Computed properties of TeSe8 (P1)

This crystal was modelled from Te (P3121) by replacing 88.9% of the Te by Se in an ordered pattern.

Method
Structure relaxed by PBE in the program VASP. Also run on that structure: the hybrid HSE06@PBE (GPAW). Relaxed separately: the machine-learned potential SevenNet-l3i5+D3(BJ).

Computing times, on virtual CPUs of a shared server
Method | k-points | One run
PBE (VASP) | 4×4×4 | not given
HSE06@PBE (GPAW) | 2×2×2 | 97 s on 2 CPUs
SevenNet-l3i5+D3(BJ) | n/a | under 1 s on 1 CPU
One run is the wall time to compute the 9-atom cell from scratch, at fixed geometry with those k-points, plus any analysis of its bands, orbitals and charges, which differs between methods.

The HSE06@PBE k-mesh misses a band edge, which was reached by a step of 0.60 eV along the PBE bands. Spin-orbit coupling is left out of the properties listed below, though the crystal holds Te. In PBE, the conduction edge lies off the points of symmetry and was only roughly located, which at times puts the electron mass 10% or more off.

Structure
The crystal is triclinic (P1). Its primitive cell in POSCAR format:
TeSe8
1.0
-4.5466 -5.1635 0.0404
-2.219 5.1504 -3.8756
2.2595 -5.1314 -3.8655
Se Te
8 1
Direct
0.8222 0.9702 0.8207
0.1465 0.6327 0.1468
0.7076 0.2957 0.928
0.0332 0.9623 0.2626
0.3728 0.6413 0.589
0.4776 0.7392 0.2534
0.8229 0.4047 0.5947
0.1482 0.0819 0.9349
0.4689 0.2721 0.4698

Properties
Property | Method and value
Band gap (eV) | PBE gives 0.85, HSE06@PBE gives 1.48
Formation energy (eV/atom) | PBE gives 0.001, SevenNet-l3i5+D3(BJ) gives −0.008
Volume per atom (Å³) | PBE gives 30.05, SevenNet-l3i5+D3(BJ) gives 26.03
Bulk modulus (GPa) | SevenNet-l3i5+D3(BJ) gives 30
Harmonic-mean electron mass (m_e) | PBE gives 0.224

In PBE the gap is indirect; the valence edge is mainly Se p and Te p; the conduction edge is mainly Se p.

Stability
At 0 K, SevenNet-l3i5+D3(BJ) finds no imaginary vibration in a supercell of 72 atoms.